Cu2MnZrF8 (I-4)

The starting structure is that of Li2CaHfF8 (I-4), with Ca replaced by Mn, Li replaced by Cu, and Hf replaced by Zr.

Method
VASP relaxed the atoms and the lattice in PBE+U, with PBE PAW potentials (F, Mn_pv, Cu, Zr_sv), a 520 eV cutoff, Gaussian smearing of 0.05 eV, U = 3.9 eV on Mn d and 6×6×6 k-points along the computed cell's own vectors. r2SCAN was run once at that geometry, with no U, from the same starting spins. The spins are collinear and spin–orbit coupling is left out, so no moment has an orbital part. An atom's moment is the part within a sphere round it, so the atoms' moments needn't add up to the cell's. In a test, such moments on V to Ni lay typically 0.2 to 0.4 μB from measured ordered moments. In a test, a search of spin orders like the one below ended with antiparallel spins for three in four known antiferromagnets, and with parallel ones for seven in eight ferromagnets.

Computing times, on virtual CPUs of a shared Intel Xeon server
Method | k-points | Work | Runs | Total CPU time
PBE+U (VASP) | 6×6×6 | 1 cell of 12 atoms, relaxed | 6 | 4.1 h
r2SCAN (VASP) | 6×6×6 | 1 cell of 12 atoms, fixed geometry | 1 | 88 min
A total includes any relaxation, mostly from another method's geometry, and further runs for band edges, spin states, other properties or references, whose cells and meshes can differ.

A machine-learned potential finds that the relaxed structure, once disturbed, distorts and gains about 15 meV per atom or more. The PBE+U formation energy is against the pure elements, each relaxed by the same method but with no U on Mn. It includes the fitted corrections of Wang et al. (2021) that the Materials Project uses: −0.462 eV for each F and −1.668 eV for each Mn. In a test on known compounds, such values lay typically 0.05 eV per atom from measured enthalpies, and over 0.18 in one case of ten. It doesn't show whether the crystal is stable against other compounds.

Results
Net spin moment of the 12-atom cell: PBE+U gives 5.00 μB, r2SCAN gives 5.00 μB
Formation energy: PBE+U gives −2.785 eV/atom
Volume: PBE+U gives 12.59 Å³ per atom

In PBE+U the state given has parallel spins, and a gap at the computed k-points. Its spins started with sizes of 5 μB on Mn and 1 μB on Cu. The crystal was first relaxed from a start with parallel spins, and two other patterns of signs were then tried at that geometry. The first state is the one given. The nearest other had antiparallel spins that cancel, and lay within 1 meV per atom of Mn of it, above or below. So small a difference leaves the true order open. The relaxation kept the symmetry of the atoms and their starting spins. Any distortions of under 0.02 Å were then averaged out.

Structure
The crystal is tetragonal (I-4). Its 12-atom cell in JSON:
{"lattice_angstrom": [[-2.7185, 2.7185, 5.1111], [2.7185, -2.7185, 5.1111], [2.7185, 2.7185, -5.1111]], "species": ["F", "F", "F", "F", "F", "F", "F", "F", "Mn", "Cu", "Cu", "Zr"], "fractional": [[0.4906, 0.4879, 0.6179], [0.2413, 0.7633, 0.8445], [0.5121, 0.13, 0.0027], [0.1273, 0.5094, 0.9973], [0.87, 0.8727, 0.3821], [0.2367, 0.0813, 0.478], [0.9187, 0.3968, 0.1555], [0.6032, 0.7587, 0.522], [0.5, 0.5, 0.0], [0.75, 0.25, 0.5], [0.0, 0.0, 0.0], [0.25, 0.75, 0.5]]}

Spin moments in μB, in the same order of atoms:
PBE+U: 0.01 0.01 0.01 0.01 0.01 0.01 0.01 0.01 4.70 0.00 0.00 0.01
r2SCAN: 0.01 0.02 0.01 0.01 0.01 0.02 0.02 0.02 4.65 0.00 0.00 0.01